Monoclinic Sr3CaCd4P6 from first principles

Sr3CaCd4P6 was built from Sr2Zn2P3 (C2/m) by replacing Zn by Cd, then replacing 25% of the Sr by Ca in an ordered pattern.

Method
VASP relaxed the cell in HSE06, with PBE PAW potentials (P, Ca_sv, Sr_sv, Cd), a 450 eV cutoff, Gaussian smearing of 0.02 eV, 25% exact exchange screened at 0.2 1/Å, and energies, forces and stresses corrected to twice the k-points along each axis by r2SCAN's change. A copy was also relaxed with r2SCAN (VASP).

Computing times, on virtual CPUs of a shared Intel Xeon server
Method | k-points | One run
HSE06 (VASP) | 3×3×3 | 15 min on 16 CPUs
r2SCAN (VASP) | 6×6×6 | 4.1 min on 12 CPUs
One run is the wall time to compute the 14-atom cell from scratch, at fixed geometry with those k-points, plus any analysis of its bands, orbitals and charges, which differs between methods. Semilocal runs correct the energies, forces and stresses of HSE06 (VASP) for a coarse k-mesh, and a single run's time leaves them out.

The formation energy's elemental references include orthorhombic P. The HSE06 k-mesh is coarse, which can put its gap about 0.1 eV off.

Properties
Property | HSE06 | r2SCAN
Band gap (eV) | 1.07 | 0.68
Formation energy (eV/atom) | −0.786 | −0.859
Volume per atom (Å³) | 24.03 | 24.06

Local-orbital PBEsol+D3(BJ) in the program SIESTA disagrees on the band gap, giving 0.30 eV. PBEsol in the program VASP disagrees on the band gap, giving 0.36 eV.

Stability
At 0 K, the machine-learned potential PET-OMAD-S finds no imaginary vibration in a supercell of 28 atoms. Its HSE06 energy of mixing from Sr2Cd2P3 and Ca2Cd2P3 in the C2/m structure is +9 meV/atom.

Structure
The crystal is monoclinic, Cm (No. 8), with a = 16.118 Å, b = 4.317 Å, c = 11.971 Å, β = 126.1°. Its sites are P 2a (0.8786, 0, 0.0325), 2a (0.1241, 0, 0.9687), 2a (0.6584, 0, 0.3132), 2a (0.3434, 0, 0.6839), 2a (0.5716, 0, 0.6115), 2a (0.4259, 0, 0.3944); Cd 2a (0.9089, 0, 0.8398), 2a (0.0942, 0, 0.1596), 2a (0.5442, 0, 0.8116), 2a (0.4558, 0, 0.1879); Ca 2a (0.8835, 0, 0.5367); Sr 2a (0.1107, 0, 0.4594), 2a (0.7707, 0, 0.1719), 2a (0.2300, 0, 0.8289).